Relaxed structures: WSiC2

In WSiC2, one Si atom in 8 was replaced by Ga, In or Bi. All runs used one cell of 32 atoms, in which the atoms and the lattice relaxed.

Ga substituting for Si in WSiC2 (P63mc), 1 in 8, relaxed in PBE:
{"group": "P3m1", "cell": {"a": 6.267, "c": 11.245}, "sites": [["C", "1a", 0, 0, 0.7372], ["C", "1b", "1/3", "2/3", 0.2564], ["C", "1c", "2/3", "1/3", 0.4927], ["C", "1c", "2/3", "1/3", 0.9935], ["C", "3d", 0.1668, 0.3336, 0.4879], ["C", "3d", 0.1749, 0.3499, 0.9971], ["C", "3d", 0.3442, 0.1721, 0.2673], ["C", "3d", 0.5037, 0.0073, 0.7695], ["Ga", "1a", 0, 0, 0.9418], ["Si", "1b", "1/3", "2/3", 0.4346], ["Si", "3d", 0.3363, 0.1681, 0.4408], ["Si", "3d", 0.5002, 0.0004, 0.9431], ["W", "1c", "2/3", "1/3", 0.1802], ["W", "1c", "2/3", "1/3", 0.682], ["W", "3d", 0.159, 0.3181, 0.1805], ["W", "3d", 0.1764, 0.3528, 0.677]]}

In substituting for Si in WSiC2 (P63mc), 1 in 8, relaxed in PBE:
{"group": "P3m1", "cell": {"a": 6.301, "c": 11.281}, "sites": [["C", "1a", 0, 0, 0.7196], ["C", "1b", "1/3", "2/3", 0.256], ["C", "1c", "2/3", "1/3", 0.4941], ["C", "1c", "2/3", "1/3", 0.9955], ["C", "3d", 0.1672, 0.3343, 0.4862], ["C", "3d", 0.1805, 0.3609, 0.0039], ["C", "3d", 0.3461, 0.1731, 0.268], ["C", "3d", 0.5033, 0.0067, 0.7714], ["In", "1a", 0, 0, 0.9218], ["Si", "1b", "1/3", "2/3", 0.4336], ["Si", "3d", 0.3377, 0.1688, 0.441], ["Si", "3d", 0.5, 0.0001, 0.9455], ["W", "1c", "2/3", "1/3", 0.1818], ["W", "1c", "2/3", "1/3", 0.685], ["W", "3d", 0.159, 0.3179, 0.1833], ["W", "3d", 0.1804, 0.3607, 0.6743]]}

Bi substituting for Si in WSiC2 (P63mc), 1 in 8, relaxed in PBE:
{"group": "P3m1", "cell": {"a": 6.285, "c": 11.426}, "sites": [["Bi", "1a", 0, 0, 0.918], ["C", "1a", 0, 0, 0.7083], ["C", "1b", "1/3", "2/3", 0.2628], ["C", "1c", "2/3", "1/3", 0.4948], ["C", "1c", "2/3", "1/3", 0.9958], ["C", "3d", 0.1673, 0.3346, 0.486], ["C", "3d", 0.1846, 0.3691, 0.0075], ["C", "3d", 0.3484, 0.1742, 0.2701], ["C", "3d", 0.5035, 0.007, 0.7721], ["Si", "1b", "1/3", "2/3", 0.434], ["Si", "3d", 0.3379, 0.1689, 0.4412], ["Si", "3d", 0.5013, 0.0026, 0.9428], ["W", "1c", "2/3", "1/3", 0.182], ["W", "1c", "2/3", "1/3", 0.6841], ["W", "3d", 0.1599, 0.3197, 0.1852], ["W", "3d", 0.1822, 0.3643, 0.6712]]}
